Crystal record: BaSrZn (P4/mmm)

BaSrZn was derived from BaCaZn (P4/mmm) by replacing Ca by Sr.

How was it computed?
Structure relaxed by r2SCAN in our DFT code. Relaxed separately: PBEsol (our DFT code).

Computing times, on virtual CPUs of a shared AMD EPYC server
Method | k-points | One run
r2SCAN (our DFT code) | 10×10×3 | 48 s on 1 CPU
PBEsol (our DFT code) | 10×10×3 | 33 s on 1 CPU
OFR2 (VASP) | 10×10×3 | not given
r2SCAN+SOC (our DFT code) | 10×10×3 | 51 s on 2 CPUs
HSE06 (our DFT code) | 8×8×3 | 40 s on 6 CPUs
One run is the wall time to compute the 6-atom cell from scratch, at fixed geometry with those k-points, plus any analysis of its bands, orbitals and charges, which differs between methods.

The plasma energy is the unscreened one, from the bands' slopes on the Fermi surface, which was sampled on a fine grid of its own, and not on the k-mesh. It is not the plasmon's energy, which is shifted by transitions between bands. Among metals that have been measured, Drude fits to optical data mostly come within 10% of such values for simple and noble metals. They are up to about 40% lower for transition metals and their compounds, and lower still for strongly correlated ones. The mean over directions is a root mean square. The resistivity is only the part that phonons cause in a perfect, ordered crystal, by the Boltzmann equation with harmonic phonons and no thermal expansion. In tests, half of 74 compounds measured 1.1 to 2 times r2SCAN's value, or 1.2 to 2.1 times PBEsol's, in part from their defects. A quarter measured more, carbides often several times as much, and a few about a third less than was computed. The mean over directions is the inverse of the mean conductivity, and is near a polycrystal's value.

Where are the atoms?
data_BaSrZn
_symmetry_space_group_name_H-M 'P4/mmm'
_symmetry_Int_Tables_number 123
_cell_length_a 4.057
_cell_length_b 4.057
_cell_length_c 14.817
_cell_angle_alpha 90
_cell_angle_beta 90
_cell_angle_gamma 90
loop_
_atom_site_label
_atom_site_fract_x
_atom_site_fract_y
_atom_site_fract_z
Sr1 0.5 0.5 0.125
Zn1 0 0 0
Zn2 0.5 0.5 0.5
Ba1 0 0 0.3695

What does the calculation predict?
Property | r2SCAN | PBEsol
Formation energy (eV/atom) | −0.133 | −0.112
Volume per atom (Å³) | 40.64 | 37.80
Resistivity from phonons at 300 K (mean over directions), in μΩ cm | 39.9 | 40.3
Drude plasma energy (mean over directions), in eV | 3.37 | 3.40

It has no band gap in r2SCAN, and the states at the Fermi level are mainly Ba d, Sr d and Zn p. It has none in HSE06 either. Local-orbital PBEsol in the program SIESTA disagrees on the volume per atom, giving 34.90 Å³.

What is known of its stability?
At 0 K, r2SCAN finds no imaginary vibration in a supercell of 108 atoms.